Relaxed structures: ZrMo2O8

In ZrMo2O8, a fraction x of the Mo atoms was replaced by W. Every composition used one cell of 11 atoms with 2 of these sites, and the atoms and the lattice relaxed.

ZrMo2O8 (P-3m1), relaxed in HSE06+D3 (VASP):
{"group": "P-3m1", "cell": {"a": 5.865, "c": 6.06}, "sites": [["Mo", "2d", "1/3", "2/3", 0.2905], ["O", "2d", "1/3", "2/3", 0.5688], ["O", "6i", 0.1682, 0.3364, 0.1939], ["Zr", "1a", 0, 0, 0]]}

ZrMo2O8 (P-3m1), relaxed in SCAN+rVV10 (VASP) (doubtful: it relaxed to a cell whose proportions differ from the given one's by over 8%):
{"group": "P-3m1", "cell": {"a": 5.92, "c": 5.541}, "sites": [["Mo", "2d", "1/3", "2/3", 0.31], ["O", "2d", "1/3", "2/3", 0.6177], ["O", "6i", 0.1677, 0.3354, 0.21], ["Zr", "1a", 0, 0, 0]]}

ZrMoWO8 (P3m1), relaxed in HSE06+D3 (VASP):
{"group": "P3m1", "cell": {"a": 5.874, "c": 6.131}, "sites": [["Mo", "1c", "2/3", "1/3", 0.7115], ["O", "1b", "1/3", "2/3", 0.5685], ["O", "1c", "2/3", "1/3", 0.4362], ["O", "3d", 0.167, 0.3339, 0.1914], ["O", "3d", 0.3372, 0.1686, 0.8078], ["W", "1b", "1/3", "2/3", 0.2882], ["Zr", "1a", 0, 0, 0.9979]]}

ZrMoWO8 (P3m1), relaxed in rev-vdW-DF2 (VASP):
{"group": "P3m1", "cell": {"a": 5.938, "c": 5.862}, "sites": [["Mo", "1c", "2/3", "1/3", 0.6998], ["O", "1b", "1/3", "2/3", 0.5972], ["O", "1c", "2/3", "1/3", 0.4071], ["O", "3d", 0.1663, 0.3327, 0.2009], ["O", "3d", 0.3357, 0.1679, 0.7985], ["W", "1b", "1/3", "2/3", 0.2998], ["Zr", "1a", 0, 0, 0.9978]]}

ZrMoWO8 (P3m1), relaxed in r2SCAN+D3(BJ) (VASP) (doubtful: it relaxed to a cell whose proportions differ from the given one's by over 8%):
{"group": "P3m1", "cell": {"a": 5.92, "c": 5.711}, "sites": [["Mo", "1c", "2/3", "1/3", 0.6951], ["O", "1b", "1/3", "2/3", 0.6079], ["O", "1c", "2/3", "1/3", 0.3964], ["O", "3d", 0.1666, 0.3332, 0.2047], ["O", "3d", 0.336, 0.168, 0.7946], ["W", "1b", "1/3", "2/3", 0.3047], ["Zr", "1a", 0, 0, 0.9979]]}
